Computed properties of Ca6AgIn (P-6m2)

This crystal was derived from Eu6CdIn (P-6m2; itself made from Sc3In by substitution) by replacing Cd by Ag, then replacing Eu by Ca.

How was it computed?
The DFT code relaxed the cell in PBEsol, with the DFT code's soft PAW datasets, plane waves to 420 eV, Gaussian smearing of 0.1 eV. A copy was also relaxed with the machine-learned potential MACE-MPA-0 and r2SCAN.

Computing times, on virtual CPUs of a shared Intel Xeon (Granite Rapids) server
Method | k-points | One run
PBEsol | 6×6×6 | 29 s on 1 CPU
r2SCAN | 6×6×6 | 70 s on 1 CPU
MACE-MPA-0 | n/a | under 1 s on 1 CPU
One run is the wall time to compute the 8-atom cell from scratch, at fixed geometry with those k-points, plus any analysis of its bands, orbitals and charges, which differs between methods.

A machine-learned potential finds that this structure, once disturbed, distorts and gains at least 51 meV per atom. The density of states is a broadened average over interpolated bands, and can be 20% or more from the value at the Fermi level itself.

Where are the atoms?
data_Ca6AgIn
_symmetry_space_group_name_H-M 'P-6m2'
_symmetry_Int_Tables_number 187
_cell_length_a 7.163
_cell_length_b 7.163
_cell_length_c 5.621
_cell_angle_alpha 90
_cell_angle_beta 90
_cell_angle_gamma 120
loop_
_atom_site_label
_atom_site_fract_x
_atom_site_fract_y
_atom_site_fract_z
Ag1 0 0 0
In1 0.3333 0.6667 0.5
Ca1 0.0126 0.5063 0
Ca2 0.32 0.16 0.5

What does the calculation predict?
Formation energy (eV/atom): PBEsol gives −0.141, MACE-MPA-0 gives −0.154, r2SCAN gives −0.148
Volume per atom (Å³): PBEsol gives 31.23, MACE-MPA-0 gives 32.57, r2SCAN gives 32.69
Density of states at E_F (states/eV per atom): PBEsol gives 1.25, r2SCAN gives 1.18
Highest phonon at Γ (cm⁻¹): PBEsol gives 211, MACE-MPA-0 gives 197

It has no band gap in PBEsol, and the states at the Fermi level are mainly Ca d.

What is known of its stability?
At 0 K, PBEsol finds it unstable, with imaginary vibration at the zone centre (down to 73i cm⁻¹).